Crystal record: Cr3Fe3Ni2P2 (P-4m2)

This crystal was derived from Cr3Fe3Ni2N2 (P-4m2; itself made from Mn3GaN by substitution) by replacing N by P.

How was it computed?
PBEsol: plane-wave DFT (VASP), gave the structure
MACE-MPA-0: machine-learned potential, relaxed for itself
LDA: plane-wave DFT (GPAW), at the PBEsol geometry

Computing times, on virtual CPUs of a shared Intel Xeon server
Method | k-points | One run
PBEsol (VASP) | 9×9×4 | not given
LDA (GPAW) | 9×9×4 | 36 min on 8 CPUs
r2SCAN (VASP) | 9×9×4 | not given
MACE-MPA-0 | n/a | under 1 s on 1 CPU
One run is the wall time to compute the 10-atom cell from scratch, at fixed geometry with those k-points, plus any analysis of its bands, orbitals and charges, which differs between methods.

An atom moved by 1.1 Å as the cell relaxed, so its bonds may not be those that it was built with. The cell's proportions changed by 62% as it relaxed. A machine-learned potential finds that this structure, once disturbed, distorts and gains at least 333 meV per atom. The formation energy's elemental references include orthorhombic P. The density of states is a broadened average over interpolated bands, and can be 20% or more from the value at the Fermi level itself. The spins were started parallel, and another order may lie lower.

Where are the atoms?
The crystal is tetragonal (P-4m2). Its primitive cell in fractional coordinates:
a, b, c = 3.385, 3.385, 11.11 Å; α, β, γ = 90°, 90°, 90°
P 0.5 0.5 0.3026
P 0.5 0.5 0.6974
Cr 0 0.5 0.1611
Cr 0.5 0.5 0
Cr 0.5 0 0.8389
Fe 0.5 0 0.162
Fe 0 0.5 0.838
Fe 0.5 0.5 0.5
Ni 0 0 0
Ni 0 0 0.5

What does the calculation predict?
Property | Method and value
Formation energy (eV/atom) | MACE-MPA-0 gives 0.224
Spin moment per atom (μB) | LDA gives 0.24
Volume per atom (Å³) | MACE-MPA-0 gives 13.49
Density of states at E_F (states/eV per atom) | LDA gives 1.11

PBEsol in the program GPAW has no result, as it didn't converge within the allowed steps.

What is known of its stability?
At 0 K, MACE-MPA-0 finds it unstable, with imaginary vibration at the zone centre (down to 92i cm⁻¹). In PBEsol it is unstable against its elements.